Relaxed structures: Nb2WVO8

In Nb2WVO8, every V atom was replaced by Ti, Mo or Ta. Each began in the structure of Nb2WVO8, and the atoms and the lattice relaxed within its symmetry.

Nb2WTaO8 (Pmmm), held on the lattice of Nb2WVO8, relaxed in PBEsol (VASP):
{"group": "Pmmm", "cell": {"a": 2.88, "b": 6.77, "c": 6.861}, "sites": [["Nb", "1a", 0, 0, 0], ["Nb", "1f", 0.5, 0.5, 0], ["O", "2o", 0.5, 0.2108, 0], ["O", "2p", 0.5, 0.2883, 0.5], ["O", "2q", 0, 0, 0.2915], ["O", "2r", 0, 0.5, 0.212], ["Ta", "1g", 0, 0.5, 0.5], ["W", "1d", 0.5, 0, 0.5]]}
